Relaxed structures: BaTiO3

In BaTiO3, one Ti atom in 6 (site 1 of 2) was replaced by Mo or Pb. All runs used one cell of 30 atoms, in which the atoms and the lattice relaxed.

BaTiO3 (C2221), relaxed in PBEsol0:
{"group": "C222_1", "cell": {"a": 5.677, "b": 9.795, "c": 13.806}, "sites": [["Ba", "4b", 0, 0.0003, 0.75], ["Ba", "8c", 0.0112, 0.3338, 0.5972], ["O", "4b", 0, 0.4806, 0.25], ["O", "8c", 0.0004, 0.1647, 0.4195], ["O", "8c", 0.2238, 0.2572, 0.2523], ["O", "8c", 0.2471, 0.0822, 0.5807], ["O", "8c", 0.2487, 0.0836, 0.9193], ["Ti", "4a", 0.021, 0, 0.5], ["Ti", "8c", 0.0181, 0.3323, 0.3464]]}

Mo substituting for Ti (site 1 of 2) in BaTiO3 (C2221), 1 in 6, spin-polarized, relaxed in r2SCAN:
{"group": "C2", "cell": {"a": 9.959, "b": 5.749, "c": 13.994, "beta": 90.13}, "sites": [["Ba", "4c", 0.0001, 0.0005, 0.7518], ["Ba", "4c", 0.1663, 0.4966, 0.4009], ["Ba", "4c", 0.1664, 0.5083, 0.0965], ["Mo", "2b", 0, 0.9952, 0.5], ["O", "4c", 0.0184, 0.4991, 0.7511], ["O", "4c", 0.0821, 0.2452, 0.9198], ["O", "4c", 0.0834, 0.2476, 0.5809], ["O", "4c", 0.0838, 0.7473, 0.5811], ["O", "4c", 0.0838, 0.7492, 0.9194], ["O", "4c", 0.1646, 0.9993, 0.0806], ["O", "4c", 0.1678, 0.9975, 0.419], ["O", "4c", 0.2415, 0.2757, 0.7494], ["O", "4c", 0.2416, 0.7233, 0.7519], ["Ti", "2a", 0, 0.0164, 0], ["Ti", "4c", 0.1669, 0.512, 0.8464], ["Ti", "4c", 0.1675, 0.4924, 0.6546]]}

Mo substituting for Ti (site 1 of 2) in BaTiO3 (C2221), 1 in 6, spin-polarized, relaxed in r2SCAN+rVV10:
{"group": "C2", "cell": {"a": 9.925, "b": 5.724, "c": 13.949, "beta": 90.08}, "sites": [["Ba", "4c", 0.0001, 0.0004, 0.2482], ["Ba", "4c", 0.1663, 0.4977, 0.4009], ["Ba", "4c", 0.1667, 0.5056, 0.0966], ["Mo", "2b", 0, 0.9968, 0.5], ["O", "4c", 0.0173, 0.4992, 0.7514], ["O", "4c", 0.0823, 0.246, 0.9198], ["O", "4c", 0.0833, 0.7504, 0.9197], ["O", "4c", 0.0833, 0.2485, 0.581], ["O", "4c", 0.0836, 0.748, 0.5812], ["O", "4c", 0.1648, 0.9996, 0.0806], ["O", "4c", 0.1679, 0.9983, 0.4189], ["O", "4c", 0.2414, 0.7241, 0.7516], ["O", "4c", 0.2414, 0.2748, 0.7499], ["Ti", "2a", 0, 0.0115, 0], ["Ti", "4c", 0.1663, 0.5084, 0.8468], ["Ti", "4c", 0.1674, 0.4949, 0.6548]]}

Pb substituting for Ti (site 1 of 2) in BaTiO3 (C2221), 1 in 6, relaxed in r2SCAN:
{"group": "C2", "cell": {"a": 10.031, "b": 5.816, "c": 14.199, "beta": 90.12}, "sites": [["Ba", "4c", 0.0004, 0, 0.7555], ["Ba", "4c", 0.1658, 0.5127, 0.0955], ["Ba", "4c", 0.1666, 0.4935, 0.3955], ["O", "4c", 0.0202, 0.4977, 0.7557], ["O", "4c", 0.0819, 0.2431, 0.9213], ["O", "4c", 0.0847, 0.2556, 0.5881], ["O", "4c", 0.0848, 0.7468, 0.9207], ["O", "4c", 0.0858, 0.7405, 0.5911], ["O", "4c", 0.1642, 0.9977, 0.0791], ["O", "4c", 0.1725, 0.0006, 0.4117], ["O", "4c", 0.2424, 0.2765, 0.7524], ["O", "4c", 0.2427, 0.7218, 0.7575], ["Pb", "2b", 0, 0.9911, 0.5], ["Ti", "2a", 0, 0.0242, 0], ["Ti", "4c", 0.1667, 0.4873, 0.6602], ["Ti", "4c", 0.1685, 0.5184, 0.8495]]}

Pb substituting for Ti (site 1 of 2) in BaTiO3 (C2221), 1 in 6, relaxed in PBEsol:
{"group": "C2", "cell": {"a": 9.962, "b": 5.768, "c": 14.145, "beta": 90.08}, "sites": [["Ba", "4c", 0.0001, 0.0001, 0.2438], ["Ba", "4c", 0.1662, 0.5112, 0.0955], ["Ba", "4c", 0.1669, 0.4941, 0.3923], ["O", "4c", 0.0182, 0.4976, 0.7567], ["O", "4c", 0.0824, 0.2439, 0.9211], ["O", "4c", 0.0839, 0.2558, 0.5897], ["O", "4c", 0.0839, 0.7482, 0.9213], ["O", "4c", 0.0848, 0.742, 0.5931], ["O", "4c", 0.1644, 0.9974, 0.0789], ["O", "4c", 0.1729, 0.0011, 0.4107], ["O", "4c", 0.2425, 0.2746, 0.7537], ["O", "4c", 0.2428, 0.7235, 0.7578], ["Pb", "2b", 0, 0.9921, 0.5], ["Ti", "2a", 0, 0.0201, 0], ["Ti", "4c", 0.1665, 0.4892, 0.661], ["Ti", "4c", 0.1677, 0.5154, 0.8501]]}

Pb substituting for Ti (site 1 of 2) in BaTiO3 (C2221), 1 in 6, relaxed in r2SCAN+rVV10:
{"group": "C2", "cell": {"a": 9.996, "b": 5.786, "c": 14.149, "beta": 90.07}, "sites": [["Ba", "4c", 0.0002, 0.9999, 0.7554], ["Ba", "4c", 0.1662, 0.5103, 0.0957], ["Ba", "4c", 0.1666, 0.4947, 0.3958], ["O", "4c", 0.0189, 0.4981, 0.7557], ["O", "4c", 0.082, 0.244, 0.9212], ["O", "4c", 0.0839, 0.7481, 0.921], ["O", "4c", 0.0851, 0.256, 0.5881], ["O", "4c", 0.0861, 0.7407, 0.5907], ["O", "4c", 0.1647, 0.9984, 0.0789], ["O", "4c", 0.1721, 0.0004, 0.4113], ["O", "4c", 0.242, 0.2757, 0.7532], ["O", "4c", 0.2423, 0.7226, 0.7573], ["Pb", "2b", 0, 0.9926, 0.5], ["Ti", "2a", 0, 0.0201, 0], ["Ti", "4c", 0.1667, 0.4895, 0.6605], ["Ti", "4c", 0.1678, 0.5153, 0.85]]}

Pb substituting for Ti (site 1 of 2) in BaTiO3 (C2221), 1 in 6, relaxed in HSE06:
{"group": "C2", "cell": {"a": 9.998, "b": 5.802, "c": 14.157, "beta": 90.14}, "sites": [["Ba", "4c", 0.0006, 0, 0.7556], ["Ba", "4c", 0.1655, 0.5138, 0.0955], ["Ba", "4c", 0.1664, 0.4933, 0.3943], ["O", "4c", 0.0213, 0.4977, 0.7552], ["O", "4c", 0.0816, 0.2417, 0.9215], ["O", "4c", 0.0852, 0.7451, 0.9203], ["O", "4c", 0.0853, 0.2557, 0.5877], ["O", "4c", 0.0864, 0.7411, 0.5908], ["O", "4c", 0.164, 0.997, 0.0792], ["O", "4c", 0.1714, 0.0011, 0.4114], ["O", "4c", 0.2423, 0.2777, 0.7521], ["O", "4c", 0.2427, 0.721, 0.7576], ["Pb", "2b", 0, 0.991, 0.5], ["Ti", "2a", 0, 0.0256, 0], ["Ti", "4c", 0.1669, 0.4871, 0.6596], ["Ti", "4c", 0.1691, 0.5192, 0.8491]]}

Pb substituting for Ti (site 1 of 2) in BaTiO3 (C2221), 1 in 6, relaxed in PBEsol0:
{"group": "C2", "cell": {"a": 9.908, "b": 5.732, "c": 14.026, "beta": 90.05}, "sites": [["Ba", "4c", 0.0003, 0, 0.7557], ["Ba", "4c", 0.1662, 0.5094, 0.0958], ["Ba", "4c", 0.1665, 0.4956, 0.3939], ["O", "4c", 0.0193, 0.4986, 0.7555], ["O", "4c", 0.0818, 0.2438, 0.9212], ["O", "4c", 0.0839, 0.7481, 0.9209], ["O", "4c", 0.0854, 0.2556, 0.5882], ["O", "4c", 0.0863, 0.7414, 0.5903], ["O", "4c", 0.1646, 0.9983, 0.0789], ["O", "4c", 0.1712, 0, 0.4108], ["O", "4c", 0.2413, 0.2768, 0.7538], ["O", "4c", 0.2418, 0.7219, 0.757], ["Pb", "2b", 0, 0.9938, 0.5], ["Ti", "2a", 0, 0.0182, 0], ["Ti", "4c", 0.1667, 0.4913, 0.66], ["Ti", "4c", 0.1677, 0.5133, 0.8499]]}
